TaGeAs (P3212)

This crystal was derived from TaGe2 (P6222) by replacing 50% of the Ge by As in an ordered pattern.

We optimised the atoms and lattice with plane-wave PBEsol in our DFT code, keeping the symmetry. For comparison we relaxed it with the hybrid HSE06 (our DFT code) and the machine-learned potential PET-OMat-S.

Computing times, on virtual CPUs of a shared AMD EPYC server
Method | k-points | One run
PBEsol (our DFT code) | 7×7×5 | 45 s on 1 CPU
r2SCAN (our DFT code) | 7×7×5 | 36 s on 1 CPU
OFR2 (VASP) | 7×7×5 | not given
HSE06 (our DFT code) | 7×7×5 | 73 s on 6 CPUs
HSE12s (our DFT code) | 7×7×5 | 88 s on 6 CPUs
PET-OMat-S | n/a | under 1 s on 1 CPU
One run is the wall time to compute the 9-atom cell from scratch, at fixed geometry with those k-points, plus any analysis of its bands, orbitals and charges, which differs between methods.

HSE06 tends to make a metal's bands too wide and its moments too large, so a GGA is often nearer to measurement. The density of states is a broadened average over interpolated bands, and can be 20% or more from the value at the Fermi level itself.

The crystal is trigonal (P3212). Its primitive cell in extended XYZ format, in Å:
9
Lattice="4.957 0 0 -2.4785 4.2929 0 0 0 6.8116" pbc="T T T"
As 0 1.38 0
As 1.283 3.603 4.541
As -1.283 3.603 2.271
Ge 3.701 0.725 2.271
Ge 2.479 2.842 0
Ge 1.256 0.725 4.541
Ta 0 4.276 0
Ta 1.225 2.155 2.271
Ta -1.225 2.155 4.541

At 0 K, PBEsol finds no imaginary vibration at the zone centre. Its PBEsol energy of mixing from TaGe2 and TaAs2 in the P6222 structure is +6 meV/atom.

Formation energy (eV/atom): PBEsol gives −0.242, HSE06 gives −0.214, PET-OMat-S gives −0.159
Volume per atom (Å³): PBEsol gives 16.11, HSE06 gives 16.25, PET-OMat-S gives 16.76
Bulk modulus (GPa): PBEsol gives 158, HSE06 gives 161, PET-OMat-S gives 145
Density of states within 0.4 eV of E_F (states/eV per atom): PBEsol gives 0.43, HSE06 gives 0.36
Shear modulus (GPa): PBEsol gives 83, HSE06 gives 84, PET-OMat-S gives 67
Debye temperature from elasticity (K): PBEsol gives 356, HSE06 gives 359, PET-OMat-S gives 322

It has no band gap in PBEsol. It has none in HSE06 or HSE12s either.